Relaxed structures from a DFT study of Al on B's site in BN (F-43m); neutral

They can include metastable forms, forms that only their symmetry keeps from distorting, and reference structures, such as a clean host or a free molecule. Many lattices were held, and may come from another functional.

A supercell with the defect (1 Al, 31 B and 32 N atoms), relaxed in r2SCAN:
64
Lattice="0 7.2267 0 -7.2267 0 0 0 0 7.2267" pbc="T T T"
B -5.391 1.836 0.018
B -1.834 5.393 0.018
N -2.713 0.902 0.904
N -4.5 2.727 0.906
N -0.904 2.711 0.904
N -6.325 4.514 0.904
N -2.729 4.498 0.906
N -4.516 6.323 0.904
N -6.221 1.006 1.008
N -1.008 6.219 1.008
B -5.391 0.02 1.834
B -7.207 1.836 1.834
B -3.607 1.811 1.809
B -5.416 3.619 1.809
B -1.809 3.609 1.809
B -3.617 5.418 1.809
B -0.018 5.393 1.834
B -1.834 7.209 1.834
N -4.5 0.904 2.729
N -0.904 0.902 2.713
N -6.322 2.727 2.729
N -2.711 2.709 2.711
N -4.518 4.516 2.711
N -0.906 4.498 2.729
N -6.325 6.323 2.713
N -2.729 6.321 2.729
B -7.226 0.001 3.612
B -3.612 0.001 3.612
B -5.416 1.811 3.617
B -1.809 1.811 3.607
B -7.226 3.614 3.612
B -3.612 3.614 3.612
B -5.416 5.418 3.607
B -1.809 5.418 3.617
N -6.325 0.902 4.516
N -2.729 0.904 4.5
N -4.518 2.709 4.518
N -0.906 2.727 4.5
N -6.322 4.498 4.5
N -2.711 4.516 4.518
N -4.5 6.321 4.5
N -0.904 6.323 4.516
B -1.834 0.02 5.391
B -3.617 1.811 5.416
B -0.018 1.836 5.391
B -5.416 3.609 5.416
B -1.809 3.619 5.416
B -7.207 5.393 5.391
B -3.607 5.418 5.416
B -5.391 7.209 5.391
N -1.008 1.006 6.221
N -6.221 6.219 6.221
N -4.516 0.902 6.325
N -6.325 2.711 6.325
N -2.729 2.727 6.322
N -4.5 4.498 6.322
N -0.904 4.514 6.325
N -2.713 6.323 6.325
Al -7.226 0.001 7.226
B -3.612 0.001 7.226
B -1.834 1.836 7.207
B -7.226 3.614 7.226
B -3.612 3.614 7.226
B -5.391 5.393 7.207

A supercell with the defect (1 Al, 107 B and 108 N atoms), relaxed in r2SCAN:
216
Lattice="0 10.84 0 -10.84 0 0 0 0 10.84" pbc="T T T"
B -7.223 0 0
B -3.617 0 0
Al 0 0 0
B -9.001 1.839 0.019
B -5.42 1.809 0
B -7.215 3.625 0.002
B 0 3.617 0
B -9.031 5.42 0
B -5.42 5.42 0
B -1.809 5.42 0
B -3.625 7.215 0.002
B 0 7.223 0
B -5.42 9.031 0
B -1.839 9.001 0.019
N -6.321 0.905 0.905
N -2.715 0.903 0.903
N -8.104 2.736 0.907
N -4.519 2.713 0.904
N -0.903 2.715 0.903
N -9.935 4.519 0.905
N -6.318 4.522 0.905
N -2.713 4.519 0.904
N -8.127 6.321 0.904
N -4.522 6.318 0.905
N -0.905 6.321 0.905
N -9.937 8.125 0.903
N -6.321 8.127 0.904
N -2.736 8.104 0.907
N -8.125 9.937 0.903
N -4.519 9.935 0.905
N -9.83 1.01 1.01
N -1.01 9.83 1.01
B -9.001 0.019 1.839
B -5.42 0 1.809
B -10.821 1.839 1.839
B -7.214 1.814 1.814
B -3.616 1.808 1.808
B -9.026 3.626 1.814
B -5.418 3.616 1.809
B -1.808 3.616 1.808
B -7.224 5.422 1.809
B -3.616 5.418 1.809
B 0 5.42 1.809
B -9.032 7.224 1.808
B -5.422 7.224 1.809
B -1.814 7.215 1.814
B -7.224 9.032 1.808
B -3.625 9.026 1.814
B -0.019 9.001 1.839
B -1.839 10.821 1.839
N -8.104 0.907 2.736
N -4.519 0.904 2.713
N -0.903 0.903 2.715
N -9.933 2.736 2.736
N -6.318 2.714 2.715
N -2.711 2.71 2.711
N -8.126 4.522 2.715
N -4.517 4.517 2.712
N -0.904 4.519 2.713
N -9.936 6.321 2.713
N -6.323 6.323 2.712
N -2.715 6.318 2.715
N -8.13 8.129 2.711
N -4.522 8.125 2.715
N -0.907 8.104 2.736
N -9.937 9.937 2.715
N -6.321 9.936 2.713
N -2.736 9.933 2.736
B -7.215 0.002 3.625
B 0 0 3.617
B -9.026 1.814 3.625
B -5.418 1.809 3.616
B -1.808 1.808 3.616
B -10.838 3.625 3.625
B -7.224 3.616 3.616
B -3.614 3.614 3.614
B -9.031 5.422 3.616
B -5.42 5.42 3.614
B -1.809 5.418 3.616
B -7.226 7.226 3.614
B -3.616 7.224 3.616
B -0.002 7.215 3.625
B -9.032 9.032 3.616
B -5.422 9.031 3.616
B -1.814 9.026 3.625
B -3.625 10.838 3.625
N -9.935 0.905 4.519
N -6.318 0.905 4.522
N -2.713 0.904 4.519
N -8.126 2.714 4.522
N -4.517 2.712 4.517
N -0.904 2.713 4.519
N -9.935 4.522 4.522
N -6.322 4.518 4.518
N -2.712 4.517 4.517
N -8.128 6.323 4.517
N -4.518 6.322 4.518
N -0.905 6.318 4.522
N -9.936 8.127 4.519
N -6.323 8.128 4.517
N -2.715 8.125 4.522
N -8.127 9.936 4.519
N -4.522 9.935 4.522
N -0.905 9.935 4.519
B -9.031 0 5.42
B -5.42 0 5.42
B -1.809 0 5.42
B -7.224 1.809 5.422
B -3.616 1.809 5.418
B 0 1.809 5.42
B -9.031 3.616 5.422
B -5.42 3.615 5.42
B -1.809 3.616 5.418
B -7.225 5.42 5.42
B -3.614 5.42 5.42
B 0 5.42 5.42
B -9.031 7.224 5.418
B -5.42 7.226 5.42
B -1.809 7.224 5.422
B -7.224 9.031 5.418
B -3.616 9.031 5.422
B 0 9.031 5.42
N -8.127 0.904 6.321
N -4.522 0.905 6.318
N -0.905 0.905 6.321
N -9.936 2.713 6.321
N -6.323 2.712 6.323
N -2.715 2.714 6.318
N -8.128 4.517 6.323
N -4.518 4.518 6.322
N -0.905 4.522 6.318
N -9.935 6.318 6.318
N -6.322 6.322 6.322
N -2.712 6.323 6.323
N -8.126 8.125 6.318
N -4.517 8.128 6.323
N -0.904 8.127 6.321
N -9.935 9.935 6.321
N -6.318 9.935 6.318
N -2.713 9.936 6.321
B -3.625 0.002 7.215
B 0 0 7.223
B -9.032 1.808 7.224
B -5.422 1.809 7.224
B -1.814 1.814 7.214
B -7.226 3.614 7.226
B -3.616 3.616 7.224
B -0.002 3.625 7.215
B -9.031 5.418 7.224
B -5.42 5.42 7.225
B -1.809 5.422 7.224
B -10.838 7.215 7.215
B -7.224 7.224 7.224
B -3.614 7.226 7.226
B -9.026 9.026 7.214
B -5.418 9.031 7.224
B -1.808 9.032 7.224
B -7.215 10.838 7.215
N -9.937 0.903 8.125
N -6.321 0.904 8.127
N -2.736 0.907 8.104
N -8.13 2.71 8.13
N -4.522 2.714 8.126
N -0.907 2.736 8.104
N -9.936 4.519 8.127
N -6.323 4.517 8.128
N -2.715 4.522 8.126
N -8.126 6.318 8.126
N -4.517 6.323 8.128
N -0.904 6.321 8.127
N -9.933 8.104 8.104
N -6.318 8.125 8.126
N -2.711 8.129 8.13
N -8.104 9.933 8.104
N -4.519 9.936 8.127
N -0.903 9.937 8.125
B -5.42 0 9.031
B -1.839 0.019 9.001
B -7.224 1.808 9.032
B -3.625 1.814 9.026
B -0.019 1.839 9.001
B -9.032 3.616 9.032
B -5.422 3.616 9.031
B -1.814 3.626 9.026
B -7.224 5.418 9.031
B -3.616 5.422 9.031
B 0 5.42 9.031
B -9.026 7.215 9.026
B -5.418 7.224 9.031
B -1.808 7.224 9.032
B -10.821 9.001 9.001
B -7.214 9.026 9.026
B -3.616 9.032 9.032
B -9.001 10.821 9.001
N -1.01 1.01 9.83
N -9.83 9.83 9.83
N -8.125 0.903 9.937
N -4.519 0.905 9.935
N -9.937 2.715 9.937
N -6.321 2.713 9.936
N -2.736 2.736 9.933
N -8.127 4.519 9.936
N -4.522 4.522 9.935
N -0.905 4.519 9.935
N -9.935 6.321 9.935
N -6.318 6.318 9.935
N -2.713 6.321 9.936
N -8.104 8.104 9.933
N -4.519 8.127 9.936
N -0.903 8.125 9.937
N -6.321 9.935 9.935
N -2.715 9.937 9.937
B -1.839 1.839 10.821
B -3.625 3.625 10.838
B -7.215 7.215 10.838
B -9.001 9.001 10.821

A supercell with the defect (1 Al, 31 B and 32 N atoms), relaxed in HSE06 with r2SCAN's correction to the forces for the k-mesh:
64
Lattice="0 7.1949 0 -7.1949 0 0 0 0 7.1949" pbc="T T T"
B -5.366 1.829 0.016
B -1.827 5.368 0.017
N -2.701 0.898 0.9
N -4.48 2.715 0.902
N -0.9 2.699 0.9
N -6.297 4.494 0.9
N -2.717 4.478 0.902
N -4.496 6.295 0.9
N -6.191 1.004 1.006
N -1.006 6.189 1.006
B -5.366 0.018 1.827
B -7.176 1.829 1.827
B -3.592 1.803 1.801
B -5.392 3.603 1.801
B -1.801 3.594 1.801
B -3.601 5.394 1.801
B -0.017 5.368 1.827
B -1.827 7.178 1.827
N -4.48 0.9 2.717
N -0.9 0.898 2.701
N -6.294 2.715 2.717
N -2.699 2.697 2.699
N -4.498 4.496 2.699
N -0.902 4.478 2.717
N -6.297 6.295 2.701
N -2.717 6.293 2.717
B -7.194 0.001 3.596
B -3.597 0.001 3.597
B -5.392 1.803 3.601
B -1.801 1.803 3.592
B -7.194 3.598 3.597
B -3.596 3.598 3.596
B -5.392 5.394 3.592
B -1.801 5.394 3.601
N -6.297 0.898 4.496
N -2.717 0.9 4.48
N -4.498 2.697 4.498
N -0.902 2.715 4.48
N -6.294 4.478 4.48
N -2.699 4.496 4.498
N -4.48 6.293 4.48
N -0.9 6.295 4.496
B -1.827 0.018 5.366
B -3.601 1.803 5.392
B -0.016 1.829 5.366
B -5.392 3.594 5.392
B -1.801 3.603 5.392
B -7.176 5.368 5.366
B -3.592 5.394 5.392
B -5.366 7.178 5.366
N -1.006 1.004 6.191
N -6.191 6.189 6.191
N -4.496 0.898 6.297
N -6.297 2.699 6.297
N -2.717 2.715 6.294
N -4.48 4.478 6.294
N -0.9 4.494 6.297
N -2.701 6.295 6.297
Al -7.194 0.001 7.194
B -3.596 0.001 7.194
B -1.827 1.829 7.176
B -7.194 3.598 7.194
B -3.597 3.598 7.194
B -5.366 5.368 7.176

A supercell with the defect (1 Al, 31 B and 32 N atoms), relaxed in PBEsol with r2SCAN's correction to the forces for the k-mesh:
64
Lattice="0 7.2134 0 -7.2134 0 0 0 0 7.2134" pbc="T T T"
B -5.38 1.833 0.016
B -1.831 5.382 0.016
N -2.708 0.9 0.902
N -4.491 2.722 0.905
N -0.902 2.706 0.902
N -6.313 4.506 0.902
N -2.724 4.489 0.905
N -4.508 6.311 0.902
N -6.205 1.008 1.01
N -1.011 6.203 1.011
B -5.38 0.018 1.831
B -7.195 1.833 1.831
B -3.601 1.808 1.806
B -5.405 3.612 1.806
B -1.806 3.603 1.806
B -3.61 5.407 1.806
B -0.016 5.382 1.831
B -1.831 7.197 1.831
N -4.491 0.903 2.724
N -0.902 0.9 2.708
N -6.311 2.722 2.724
N -2.706 2.704 2.706
N -4.509 4.507 2.706
N -0.905 4.489 2.724
N -6.313 6.311 2.708
N -2.724 6.309 2.724
B -7.212 0.001 3.606
B -3.606 0.001 3.606
B -5.405 1.808 3.61
B -1.806 1.808 3.601
B -7.212 3.608 3.606
B -3.606 3.608 3.606
B -5.405 5.408 3.601
B -1.806 5.407 3.61
N -6.313 0.9 4.508
N -2.724 0.903 4.491
N -4.509 2.704 4.509
N -0.905 2.722 4.491
N -6.311 4.489 4.491
N -2.706 4.507 4.509
N -4.491 6.309 4.491
N -0.902 6.311 4.508
B -1.831 0.018 5.38
B -3.61 1.808 5.405
B -0.016 1.833 5.38
B -5.405 3.603 5.405
B -1.806 3.612 5.405
B -7.195 5.382 5.38
B -3.601 5.408 5.405
B -5.38 7.198 5.38
N -1.01 1.008 6.205
N -6.205 6.203 6.205
N -4.508 0.9 6.313
N -6.313 2.706 6.313
N -2.724 2.722 6.311
N -4.491 4.489 6.311
N -0.902 4.506 6.313
N -2.708 6.311 6.313
Al -7.213 0.001 7.212
B -3.606 0.001 7.212
B -1.831 1.833 7.195
B -7.212 3.608 7.212
B -3.606 3.608 7.212
B -5.38 5.382 7.195
